Triclinic Zn4SeS3Cl4 from first principles

This crystal was derived from ZnSeF (C2) by replacing 75% of the Se by S in an ordered pattern, then replacing F by Cl.

Our DFT code relaxed the cell in r2SCAN, with our DFT code's soft PAW datasets, plane waves to 500 eV, Gaussian smearing of 0.02 eV. That geometry also served for the hybrid HSE06 (VASP). A copy was also relaxed with PBEsol (our DFT code).

Computing times, on virtual CPUs of a shared AMD EPYC server
Method | k-points | One run
r2SCAN (our DFT code) | 5×5×4 | 3.1 min on 1 CPU
PBEsol (our DFT code) | 5×5×4 | 1.7 min on 1 CPU
TASK (VASP) | 5×5×4 | not given
HSE06 (VASP) | 3×3×2 | not given
One run is the wall time to compute the 12-atom cell from scratch, at fixed geometry with those k-points, plus any analysis of its bands, orbitals and charges, which differs between methods.

An atom moved by 1.1 Å as the cell relaxed, so its bonds may not be those that it was built with. The cell's proportions changed by 29% as it relaxed. The formation energy's elemental references include the S8 molecule.

The crystal is triclinic (P1). Its primitive cell in POSCAR format:
Zn4SeS3Cl4
1.0
2.0173 -2.2999 -5.0147
-3.7453 -5.4561 -0.5407
-4.2803 2.9766 -5.4869
Cl Zn S Se
4 4 3 1
Direct
0.6469 0.3943 0.3779
0.1561 0.8979 0.8768
0.0814 0.3428 0.6195
0.5931 0.8412 0.1213
0.7631 0.9996 0.8545
0.2557 0.4968 0.3492
0.1998 0.0188 0.1467
0.684 0.5141 0.6497
0.0951 0.842 0.4188
0.5907 0.3439 0.9285
0.2293 0.3626 0.0802
0.7049 0.8756 0.5769

Method | Band gap (eV) | Formation energy (eV/atom) | Volume per atom (Å³) | Mean static permittivity
r2SCAN | 2.43 | −0.907 | 23.22 | 6.7
HSE06 | 3.24 | n/a | n/a | n/a
PBEsol | 1.99 | −0.757 | 22.41 | 7.4

In r2SCAN the gap is indirect. Local-orbital PBEsol+D3(BJ) in the program SIESTA has no result, as its relaxation didn't settle in 14 steps.

At 0 K, r2SCAN finds no imaginary vibration at the zone centre.